Relaxed structures: Ag2TaSbO6

In Ag2TaSbO6, a fraction x of the Ag atoms was replaced by Na. Every composition used one cell of 20 atoms with 4 of these sites, and the atoms and the lattice relaxed.

NaAgTaSbO6 (R3), relaxed in PBE (VASP):
{"group": "R3", "cell": {"a": 5.546, "c": 13.743}, "sites": [["Ag", "3a", 0, 0, 0.7511], ["Na", "3a", 0, 0, 0.2501], ["O", "9b", 0.0995, 0.7658, 0.5833], ["O", "9b", 0.1017, 0.3335, 0.083], ["Sb", "3a", 0, 0, 0.5005], ["Ta", "3a", 0, 0, 0.9992]]}
